Relaxed structures: ZrTiSe4

Biaxial strain was applied to ZrTiSe4 in the (100) plane. Positive strain is tensile. The atoms and the rest of the lattice relaxed, so that the only stress is the imposed one.

ZrTiSe4 (P2/m), relaxed in vdW-DF2 (SIESTA):
{"group": "P2/m", "cell": {"a": 6.37, "b": 3.824, "c": 6.621, "beta": 90.15}, "sites": [["Se", "2m", 0.242, 0, 0.344], ["Se", "2n", 0.2491, 0.5, 0.8237], ["Ti", "1f", 0, 0.5, 0.5], ["Zr", "1a", 0, 0, 0]]}

ZrTiSe4 (P2/m), -3% biaxial strain in the (100) plane, relaxed in rVV10 (our DFT code):
{"group": "P2/m", "cell": {"a": 6.23, "b": 3.596, "c": 6.232, "beta": 90.08}, "sites": [["Se", "2m", 0.2556, 0, 0.3452], ["Se", "2n", 0.265, 0.5, 0.8219], ["Ti", "1f", 0, 0.5, 0.5], ["Zr", "1a", 0, 0, 0]]}

ZrTiSe4 (P2/m), -3% biaxial strain in the (100) plane, relaxed in r2SCAN+D3(BJ) (our DFT code):
{"group": "P2/m", "cell": {"a": 6.168, "b": 3.56, "c": 6.186, "beta": 90.04}, "sites": [["Se", "2m", 0.3454, 0, 0.2522], ["Se", "2n", 0.1785, 0.5, 0.7386], ["Ti", "1e", 0.5, 0.5, 0], ["Zr", "1a", 0, 0, 0]]}

ZrTiSe4 (P2/m), -3% biaxial strain in the (100) plane, relaxed in HSE06+D3(BJ) (our DFT code):
{"group": "P2/m", "cell": {"a": 5.933, "b": 3.5, "c": 6.063, "beta": 90.02}, "sites": [["Se", "2m", 0.2634, 0, 0.3457], ["Se", "2n", 0.2735, 0.5, 0.8209], ["Ti", "1f", 0, 0.5, 0.5], ["Zr", "1a", 0, 0, 0]]}

ZrTiSe4 (P2/m), -3% biaxial strain in the (100) plane, relaxed in vdW-DF2 (SIESTA):
{"group": "P2/m", "cell": {"a": 6.422, "b": 3.709, "c": 6.497, "beta": 90.06}, "sites": [["Se", "2m", 0.3436, 0, 0.2442], ["Se", "2n", 0.1764, 0.5, 0.7479], ["Ti", "1e", 0.5, 0.5, 0], ["Zr", "1a", 0, 0, 0]]}

ZrTiSe4 (P2/m), -1.5% biaxial strain in the (100) plane, relaxed in rVV10 (our DFT code):
{"group": "P2/m", "cell": {"a": 6.169, "b": 3.652, "c": 6.329, "beta": 90.08}, "sites": [["Se", "2m", 0.2544, 0, 0.3453], ["Se", "2n", 0.2635, 0.5, 0.8218], ["Ti", "1f", 0, 0.5, 0.5], ["Zr", "1a", 0, 0, 0]]}

ZrTiSe4 (P2/m), -1.5% biaxial strain in the (100) plane, relaxed in HSE06+D3(BJ) (our DFT code):
{"group": "P2/m", "cell": {"a": 5.895, "b": 3.555, "c": 6.157, "beta": 90.02}, "sites": [["Se", "2m", 0.2613, 0, 0.3459], ["Se", "2n", 0.271, 0.5, 0.8208], ["Ti", "1f", 0, 0.5, 0.5], ["Zr", "1a", 0, 0, 0]]}

ZrTiSe4 (P2/m), -1.5% biaxial strain in the (100) plane, relaxed in vdW-DF2 (SIESTA):
{"group": "P2/m", "cell": {"a": 6.434, "b": 3.766, "c": 6.521, "beta": 90.08}, "sites": [["Se", "2m", 0.2431, 0, 0.3438], ["Se", "2n", 0.2505, 0.5, 0.8236], ["Ti", "1f", 0, 0.5, 0.5], ["Zr", "1a", 0, 0, 0]]}

ZrTiSe4 (P2/m), +1.5% biaxial strain in the (100) plane, relaxed in rVV10 (our DFT code):
{"group": "P2/m", "cell": {"a": 6.04, "b": 3.763, "c": 6.522, "beta": 90.09}, "sites": [["Se", "2m", 0.252, 0, 0.3454], ["Se", "2n", 0.2605, 0.5, 0.8218], ["Ti", "1f", 0, 0.5, 0.5], ["Zr", "1a", 0, 0, 0]]}

ZrTiSe4 (P2/m), +1.5% biaxial strain in the (100) plane, relaxed in HSE06+D3(BJ) (our DFT code):
{"group": "P2/m", "cell": {"a": 5.821, "b": 3.663, "c": 6.344, "beta": 90.02}, "sites": [["Se", "2m", 0.2571, 0, 0.3461], ["Se", "2n", 0.2663, 0.5, 0.8205], ["Ti", "1f", 0, 0.5, 0.5], ["Zr", "1a", 0, 0, 0]]}

ZrTiSe4 (P2/m), +1.5% biaxial strain in the (100) plane, relaxed in vdW-DF2 (SIESTA):
{"group": "P2/m", "cell": {"a": 6.306, "b": 3.881, "c": 6.72, "beta": 90.1}, "sites": [["Se", "2m", 0.2409, 0, 0.3438], ["Se", "2n", 0.2477, 0.5, 0.8236], ["Ti", "1f", 0, 0.5, 0.5], ["Zr", "1a", 0, 0, 0]]}

ZrTiSe4 (P2/m), +3% biaxial strain in the (100) plane, relaxed in rVV10 (our DFT code):
{"group": "P2/m", "cell": {"a": 5.986, "b": 3.819, "c": 6.618, "beta": 90.1}, "sites": [["Se", "2m", 0.2504, 0, 0.3453], ["Se", "2n", 0.2586, 0.5, 0.8218], ["Ti", "1f", 0, 0.5, 0.5], ["Zr", "1a", 0, 0, 0]]}

ZrTiSe4 (P2/m), +3% biaxial strain in the (100) plane, relaxed in r2SCAN+D3(BJ) (our DFT code):
{"group": "P2/m", "cell": {"a": 5.992, "b": 3.78, "c": 6.549, "beta": 90.08}, "sites": [["Se", "2m", 0.2452, 0, 0.3456], ["Se", "2n", 0.2531, 0.5, 0.8214], ["Ti", "1f", 0, 0.5, 0.5], ["Zr", "1a", 0, 0, 0]]}

ZrTiSe4 (P2/m), +3% biaxial strain in the (100) plane, relaxed in HSE06+D3(BJ) (our DFT code):
{"group": "P2/m", "cell": {"a": 5.782, "b": 3.717, "c": 6.438, "beta": 90.02}, "sites": [["Se", "2m", 0.255, 0, 0.3461], ["Se", "2n", 0.2639, 0.5, 0.8204], ["Ti", "1f", 0, 0.5, 0.5], ["Zr", "1a", 0, 0, 0]]}

ZrTiSe4 (P2/m), +3% biaxial strain in the (100) plane, relaxed in vdW-DF2 (SIESTA):
{"group": "P2/m", "cell": {"a": 6.243, "b": 3.938, "c": 6.819, "beta": 90.1}, "sites": [["Se", "2m", 0.2397, 0, 0.3437], ["Se", "2n", 0.2461, 0.5, 0.8236], ["Ti", "1f", 0, 0.5, 0.5], ["Zr", "1a", 0, 0, 0]]}

ZrTiSe4 (P2/m), +3% biaxial strain in the (100) plane, other dimensions held, relaxed in rVV10 (our DFT code):
{"group": "P2/m", "cell": {"a": 6.101, "b": 3.819, "c": 6.618, "beta": 90.08}, "sites": [["Se", "2m", 0.2466, 0, 0.3452], ["Se", "2n", 0.2545, 0.5, 0.8218], ["Ti", "1f", 0, 0.5, 0.5], ["Zr", "1a", 0, 0, 0]]}

ZrTiSe4 (P2/m), +3% biaxial strain in the (100) plane, other dimensions held, relaxed in r2SCAN+D3(BJ) (our DFT code):
{"group": "P2/m", "cell": {"a": 6.088, "b": 3.78, "c": 6.549, "beta": 90.05}, "sites": [["Se", "2m", 0.242, 0, 0.3455], ["Se", "2n", 0.2496, 0.5, 0.8213], ["Ti", "1f", 0, 0.5, 0.5], ["Zr", "1a", 0, 0, 0]]}

ZrTiSe4 (P2/m), +3% biaxial strain in the (100) plane, other dimensions held, relaxed in HSE06+D3(BJ) (our DFT code):
{"group": "P2/m", "cell": {"a": 5.858, "b": 3.717, "c": 6.438, "beta": 90.01}, "sites": [["Se", "2m", 0.2525, 0, 0.346], ["Se", "2n", 0.2612, 0.5, 0.8204], ["Ti", "1f", 0, 0.5, 0.5], ["Zr", "1a", 0, 0, 0]]}

ZrTiSe4 (P2/m), +3% biaxial strain in the (100) plane, other dimensions held, relaxed in vdW-DF2 (SIESTA):
{"group": "P2/m", "cell": {"a": 6.372, "b": 3.938, "c": 6.819, "beta": 90.1}, "sites": [["Se", "2m", 0.2355, 0, 0.3437], ["Se", "2n", 0.2417, 0.5, 0.8236], ["Ti", "1f", 0, 0.5, 0.5], ["Zr", "1a", 0, 0, 0]]}
